Relaxed structures: NbTa

In NbTa, every Nb atom was replaced by Sc, Ti or Hf. Each began in the structure of NbTa, and the atoms and the lattice relaxed within its symmetry.

NbTa (P4/mmm), unstable to distortion according to a learned potential, relaxed in SCAN (VASP):
{"group": "P4/mmm", "cell": {"a": 2.737, "c": 4.864}, "sites": [["Nb", "1a", 0, 0, 0], ["Ta", "1d", 0.5, 0.5, 0.5]]}

NbTa (P4/mmm), unstable to distortion according to a learned potential, relaxed in PBEsol (SIESTA):
{"group": "P4/mmm", "cell": {"a": 2.733, "c": 4.818}, "sites": [["Nb", "1a", 0, 0, 0], ["Ta", "1d", 0.5, 0.5, 0.5]]}

ScTa (P4/mmm), relaxed in PBE (Quantum ESPRESSO):
{"group": "P4/mmm", "cell": {"a": 2.898, "c": 4.808}, "sites": [["Sc", "1a", 0, 0, 0], ["Ta", "1d", 0.5, 0.5, 0.5]]}

ScTa (P4/mmm), relaxed in SCAN (VASP):
{"group": "P4/mmm", "cell": {"a": 2.85, "c": 4.839}, "sites": [["Sc", "1a", 0, 0, 0], ["Ta", "1d", 0.5, 0.5, 0.5]]}

TiTa (P4/mmm), unstable to distortion according to a learned potential, relaxed in SCAN (VASP):
{"group": "P4/mmm", "cell": {"a": 2.752, "c": 4.593}, "sites": [["Ta", "1d", 0.5, 0.5, 0.5], ["Ti", "1a", 0, 0, 0]]}

TiTa (P4/mmm), unstable to distortion according to a learned potential, relaxed in PBEsol (SIESTA):
{"group": "P4/mmm", "cell": {"a": 2.752, "c": 4.578}, "sites": [["Ta", "1d", 0.5, 0.5, 0.5], ["Ti", "1a", 0, 0, 0]]}

HfTa (P4/mmm), relaxed in PBE (Quantum ESPRESSO):
{"group": "P4/mmm", "cell": {"a": 2.96, "c": 4.648}, "sites": [["Hf", "1a", 0, 0, 0], ["Ta", "1d", 0.5, 0.5, 0.5]]}

HfTa (P4/mmm), relaxed in SCAN (VASP):
{"group": "P4/mmm", "cell": {"a": 2.891, "c": 4.65}, "sites": [["Hf", "1a", 0, 0, 0], ["Ta", "1d", 0.5, 0.5, 0.5]]}

HfTa (P4/mmm), relaxed in PBEsol (SIESTA):
{"group": "P4/mmm", "cell": {"a": 2.911, "c": 4.629}, "sites": [["Hf", "1a", 0, 0, 0], ["Ta", "1d", 0.5, 0.5, 0.5]]}

HfTa (P4/mmm), held on the lattice of NbTa, relaxed in PBE (Quantum ESPRESSO):
{"group": "P4/mmm", "cell": {"a": 2.76, "c": 4.855}, "sites": [["Hf", "1a", 0, 0, 0], ["Ta", "1d", 0.5, 0.5, 0.5]]}

HfTa (P4/mmm), held on the lattice of NbTa, relaxed in SCAN (VASP):
{"group": "P4/mmm", "cell": {"a": 2.737, "c": 4.864}, "sites": [["Hf", "1a", 0, 0, 0], ["Ta", "1d", 0.5, 0.5, 0.5]]}

HfTa (P4/mmm), held on the lattice of NbTa, relaxed in PBEsol (SIESTA):
{"group": "P4/mmm", "cell": {"a": 2.732, "c": 4.818}, "sites": [["Hf", "1a", 0, 0, 0], ["Ta", "1d", 0.5, 0.5, 0.5]]}
